Relaxed structures: Zr4InAlN2

Biaxial strain was applied to Zr4InAlN2 in the (0001) plane. Positive strain is tensile. The atoms and the rest of the lattice relaxed, so that the only stress is the imposed one.

Zr4InAlN2 (P-6m2), -2% biaxial strain in the (0001) plane, relaxed in PBEsol (VASP):
{"group": "P-6m2", "cell": {"a": 3.181, "c": 14.777}, "sites": [["Al", "1a", 0, 0, 0], ["In", "1f", "2/3", "1/3", 0.5], ["N", "2h", "1/3", "2/3", 0.2449], ["Zr", "2g", 0, 0, 0.3309], ["Zr", "2i", "2/3", "1/3", 0.1585]]}

Zr4InAlN2 (P-6m2), -1% biaxial strain in the (0001) plane, relaxed in PBEsol (VASP):
{"group": "P-6m2", "cell": {"a": 3.213, "c": 14.661}, "sites": [["Al", "1a", 0, 0, 0], ["In", "1f", "2/3", "1/3", 0.5], ["N", "2h", "1/3", "2/3", 0.245], ["Zr", "2g", 0, 0, 0.3307], ["Zr", "2i", "2/3", "1/3", 0.1585]]}

Zr4InAlN2 (P-6m2), +1% biaxial strain in the (0001) plane, relaxed in PBEsol (VASP):
{"group": "P-6m2", "cell": {"a": 3.278, "c": 14.422}, "sites": [["Al", "1a", 0, 0, 0], ["In", "1f", "2/3", "1/3", 0.5], ["N", "2h", "1/3", "2/3", 0.2452], ["Zr", "2g", 0, 0, 0.33], ["Zr", "2i", "2/3", "1/3", 0.1585]]}

Zr4InAlN2 (P-6m2), +2% biaxial strain in the (0001) plane, relaxed in PBEsol (VASP):
{"group": "P-6m2", "cell": {"a": 3.31, "c": 14.323}, "sites": [["Al", "1a", 0, 0, 0], ["In", "1f", "2/3", "1/3", 0.5], ["N", "2h", "1/3", "2/3", 0.2453], ["Zr", "2g", 0, 0, 0.3298], ["Zr", "2i", "2/3", "1/3", 0.1587]]}

Zr4InAlN2 (P-6m2), +2% biaxial strain in the (0001) plane, other dimensions held, relaxed in PBEsol (VASP):
{"group": "P-6m2", "cell": {"a": 3.31, "c": 14.538}, "sites": [["Al", "1a", 0, 0, 0], ["In", "1f", "2/3", "1/3", 0.5], ["N", "2h", "1/3", "2/3", 0.2452], ["Zr", "2g", 0, 0, 0.3293], ["Zr", "2i", "2/3", "1/3", 0.1593]]}
